Tetragonal BaCuSiGe2 from first principles

This crystal was modelled from BaPdSiGe2 (I4mm) by replacing Pd by Cu.

We optimised the atoms and lattice with plane-wave r2SCAN in our DFT code, keeping the symmetry. For comparison we relaxed it with PBEsol (our DFT code).

Computing times, on virtual CPUs of a shared AMD EPYC server
Method | k-points | One run
r2SCAN (our DFT code) | 9×9×9 | 66 s on 1 CPU
PBEsol (our DFT code) | 9×9×9 | 34 s on 1 CPU
TASK (VASP) | 9×9×9 | not given
LAK (VASP) | 9×9×9 | not given
HSE06 (our DFT code) | 7×7×7 | 68 s on 4 CPUs
One run is the wall time to compute the 5-atom cell from scratch, at fixed geometry with those k-points, plus any analysis of its bands, orbitals and charges, which differs between methods.

The plasma energy is the unscreened one, from the bands' slopes on the Fermi surface, which was sampled on a fine grid of its own, and not on the k-mesh. It is not the plasmon's energy, which is shifted by transitions between bands. Among metals that have been measured, Drude fits to optical data mostly come within 10% of such values for simple and noble metals. They are up to about 40% lower for transition metals and their compounds, and lower still for strongly correlated ones. The mean over directions is a root mean square, and can be far from the value in any one direction: here the values in the basal plane and along c differ by a factor of up to 2.6. The resistivity is only the part that phonons cause in a perfect, ordered crystal, by the Boltzmann equation with harmonic phonons and no thermal expansion. In tests, half of 74 compounds measured 1.1 to 2 times r2SCAN's value, or 1.2 to 2.1 times PBEsol's, in part from their defects. A quarter measured more, carbides often several times as much, and a few about a third less than was computed. The mean over directions is the inverse of the mean conductivity, and is near a polycrystal's value.

The crystal is tetragonal, I4mm (No. 107), with a = 4.487 Å, c = 10.141 Å. Its sites are Si 2a (0, 0, 0.3911); Ge 4b (0, 1/2, 0.2541); Cu 2a (0, 0, 0.6369); Ba 2a (0, 0, 0.0035).

Property | Method and value
Formation energy (eV/atom) | r2SCAN gives −0.332, PBEsol gives −0.397
Volume per atom (Å³) | r2SCAN gives 20.42, PBEsol gives 19.75
Resistivity from phonons at 300 K (mean over directions), in μΩ cm | r2SCAN gives 13.4, PBEsol gives 11.9
Drude plasma energy (mean over directions), in eV | r2SCAN gives 5.06, PBEsol gives 5.00

It has no band gap in r2SCAN. It has none in HSE06 either.

At 0 K, r2SCAN finds no imaginary vibration in a supercell of 135 atoms.